Computed properties of Ba4SbCl5 (Immm)

Ba4SbCl5 was modelled from Ba4AsBr5 (Immm) by replacing Br by Cl, then replacing As by Sb.

r2SCAN: meta-GGA DFT, gave the structure
HSE06: hybrid DFT, at the r2SCAN geometry
PBEsol: plane-wave DFT, relaxed for itself
MACE-MPA-0: machine-learned potential, relaxed for itself

Computing times, on virtual CPUs of a shared AMD EPYC server
Method | k-points | One run
r2SCAN | 5×5×5 | 80 s on 1 CPU
PBEsol | 5×5×5 | 59 s on 1 CPU
DD-PBE0 | 3×3×3 | 41 s on 2 CPUs
HSE06 | 3×3×3 | 39 s on 2 CPUs
MACE-MPA-0 | n/a | under 1 s on 1 CPU
One run is the wall time to compute the 10-atom cell from scratch, at fixed geometry with those k-points, plus any analysis of its bands, orbitals and charges, which differs between methods. One run of DD-PBE0 leaves out the run for its permittivity. Semilocal runs correct the energies, forces and stresses of HSE06 for a coarse k-mesh, and a single run's time leaves them out.

Spin-orbit coupling is left out of the properties listed below, though the crystal holds Sb. The HSE06 k-mesh is coarse, which can put its gap about 0.05 eV off.

The crystal is orthorhombic (Immm). Its primitive cell in extended XYZ format, in Å:
10
Lattice="-4.9293 0 0 0 8.791 0 2.4646 -4.3955 -8.8396" pbc="T T T"
Sb -2.465 4.396 0
Cl -2.465 0 0
Cl -2.465 -2.037 -5.721
Cl 0 6.432 -3.118
Cl -2.465 2.037 -5.721
Cl 0 2.359 -3.118
Ba 0 2.11 0
Ba 0 6.681 0
Ba -2.465 4.396 -3.455
Ba 0 0 -5.384

At 0 K, r2SCAN finds no imaginary vibration at the zone centre.

Band gap (eV): r2SCAN gives 1.58, HSE06 gives 1.94, PBEsol gives 1.18
Formation energy (eV/atom): r2SCAN gives −2.502, PBEsol gives −2.223, MACE-MPA-0 gives −2.244
Volume per atom (Å³): r2SCAN gives 38.30, PBEsol gives 36.55, MACE-MPA-0 gives 39.06
Mean static permittivity: r2SCAN gives 8.9
Bulk modulus (GPa): PBEsol gives 27, MACE-MPA-0 gives 24
Harmonic-mean electron mass (m_e): r2SCAN gives 0.484, HSE06 gives 0.468

In r2SCAN the gap is direct; the valence edge is mainly Sb p; the conduction edge is mainly Ba d. The hybrid DD-PBE0 in a DFT program disagrees on the band gap, giving 2.74 eV.